Relaxed structures: ZrTe

A uniaxial stress strained ZrTe along [0001]. Positive strain is tensile. The atoms and the rest of the lattice relaxed, so that the only stress is the imposed one.

ZrTe (P-6m2), relaxed in r2SCAN+SOC (our DFT code):
{"group": "P-6m2", "cell": {"a": 3.805, "c": 3.869}, "sites": [["Te", "1b", 0, 0, 0.5], ["Zr", "1e", "2/3", "1/3", 0]]}

ZrTe (P-6m2), -2.4% uniaxial strain along [0001], relaxed in r2SCAN (our DFT code):
{"group": "P-6m2", "cell": {"a": 3.844, "c": 3.776}, "sites": [["Te", "1b", 0, 0, 0.5], ["Zr", "1e", "2/3", "1/3", 0]]}

ZrTe (P-6m2), -2.4% uniaxial strain along [0001], relaxed in PBEsol (our DFT code):
{"group": "P-6m2", "cell": {"a": 3.777, "c": 3.761}, "sites": [["Te", "1b", 0, 0, 0.5], ["Zr", "1e", "2/3", "1/3", 0]]}

ZrTe (P-6m2), -2.4% uniaxial strain along [0001], relaxed in PBE (GPAW):
{"group": "P-6m2", "cell": {"a": 3.83, "c": 3.784}, "sites": [["Te", "1b", 0, 0, 0.5], ["Zr", "1e", "2/3", "1/3", 0]]}

ZrTe (P-6m2), -2.4% uniaxial strain along [0001], relaxed in r2SCAN+SOC (our DFT code):
{"group": "P-6m2", "cell": {"a": 3.843, "c": 3.776}, "sites": [["Te", "1b", 0, 0, 0.5], ["Zr", "1e", "2/3", "1/3", 0]]}

ZrTe (P-6m2), -1.2% uniaxial strain along [0001], relaxed in r2SCAN (our DFT code):
{"group": "P-6m2", "cell": {"a": 3.825, "c": 3.822}, "sites": [["Te", "1b", 0, 0, 0.5], ["Zr", "1e", "2/3", "1/3", 0]]}

ZrTe (P-6m2), -1.2% uniaxial strain along [0001], relaxed in PBEsol (our DFT code):
{"group": "P-6m2", "cell": {"a": 3.756, "c": 3.807}, "sites": [["Te", "1b", 0, 0, 0.5], ["Zr", "1e", "2/3", "1/3", 0]]}

ZrTe (P-6m2), -1.2% uniaxial strain along [0001], relaxed in PBE (GPAW):
{"group": "P-6m2", "cell": {"a": 3.81, "c": 3.831}, "sites": [["Te", "1b", 0, 0, 0.5], ["Zr", "1e", "2/3", "1/3", 0]]}

ZrTe (P-6m2), -1.2% uniaxial strain along [0001], relaxed in r2SCAN+SOC (our DFT code):
{"group": "P-6m2", "cell": {"a": 3.824, "c": 3.823}, "sites": [["Te", "1b", 0, 0, 0.5], ["Zr", "1e", "2/3", "1/3", 0]]}

ZrTe (P-6m2), +1.2% uniaxial strain along [0001], relaxed in r2SCAN (our DFT code):
{"group": "P-6m2", "cell": {"a": 3.788, "c": 3.915}, "sites": [["Te", "1b", 0, 0, 0.5], ["Zr", "1e", "2/3", "1/3", 0]]}

ZrTe (P-6m2), +1.2% uniaxial strain along [0001], relaxed in PBEsol (our DFT code):
{"group": "P-6m2", "cell": {"a": 3.718, "c": 3.9}, "sites": [["Te", "1b", 0, 0, 0.5], ["Zr", "1e", "2/3", "1/3", 0]]}

ZrTe (P-6m2), +1.2% uniaxial strain along [0001], relaxed in PBE (GPAW):
{"group": "P-6m2", "cell": {"a": 3.771, "c": 3.924}, "sites": [["Te", "1b", 0, 0, 0.5], ["Zr", "1e", "2/3", "1/3", 0]]}

ZrTe (P-6m2), +1.2% uniaxial strain along [0001], relaxed in r2SCAN+SOC (our DFT code):
{"group": "P-6m2", "cell": {"a": 3.787, "c": 3.916}, "sites": [["Te", "1b", 0, 0, 0.5], ["Zr", "1e", "2/3", "1/3", 0]]}

ZrTe (P-6m2), +2.4% uniaxial strain along [0001], relaxed in r2SCAN (our DFT code):
{"group": "P-6m2", "cell": {"a": 3.77, "c": 3.961}, "sites": [["Te", "1b", 0, 0, 0.5], ["Zr", "1e", "2/3", "1/3", 0]]}

ZrTe (P-6m2), +2.4% uniaxial strain along [0001], relaxed in PBEsol (our DFT code):
{"group": "P-6m2", "cell": {"a": 3.7, "c": 3.946}, "sites": [["Te", "1b", 0, 0, 0.5], ["Zr", "1e", "2/3", "1/3", 0]]}

ZrTe (P-6m2), +2.4% uniaxial strain along [0001], relaxed in PBE (GPAW):
{"group": "P-6m2", "cell": {"a": 3.753, "c": 3.971}, "sites": [["Te", "1b", 0, 0, 0.5], ["Zr", "1e", "2/3", "1/3", 0]]}

ZrTe (P-6m2), +2.4% uniaxial strain along [0001], relaxed in r2SCAN+SOC (our DFT code):
{"group": "P-6m2", "cell": {"a": 3.769, "c": 3.962}, "sites": [["Te", "1b", 0, 0, 0.5], ["Zr", "1e", "2/3", "1/3", 0]]}

ZrTe (P-6m2), +2.4% uniaxial strain along [0001], other dimensions held, relaxed in r2SCAN (our DFT code):
{"group": "P-6m2", "cell": {"a": 3.806, "c": 3.961}, "sites": [["Te", "1b", 0, 0, 0.5], ["Zr", "1e", "2/3", "1/3", 0]]}

ZrTe (P-6m2), +2.4% uniaxial strain along [0001], other dimensions held, relaxed in PBEsol (our DFT code):
{"group": "P-6m2", "cell": {"a": 3.737, "c": 3.946}, "sites": [["Te", "1b", 0, 0, 0.5], ["Zr", "1e", "2/3", "1/3", 0]]}

ZrTe (P-6m2), +2.4% uniaxial strain along [0001], other dimensions held, relaxed in PBE (GPAW):
{"group": "P-6m2", "cell": {"a": 3.79, "c": 3.971}, "sites": [["Te", "1b", 0, 0, 0.5], ["Zr", "1e", "2/3", "1/3", 0]]}

ZrTe (P-6m2), +2.4% uniaxial strain along [0001], other dimensions held, relaxed in r2SCAN+SOC (our DFT code):
{"group": "P-6m2", "cell": {"a": 3.805, "c": 3.962}, "sites": [["Te", "1b", 0, 0, 0.5], ["Zr", "1e", "2/3", "1/3", 0]]}
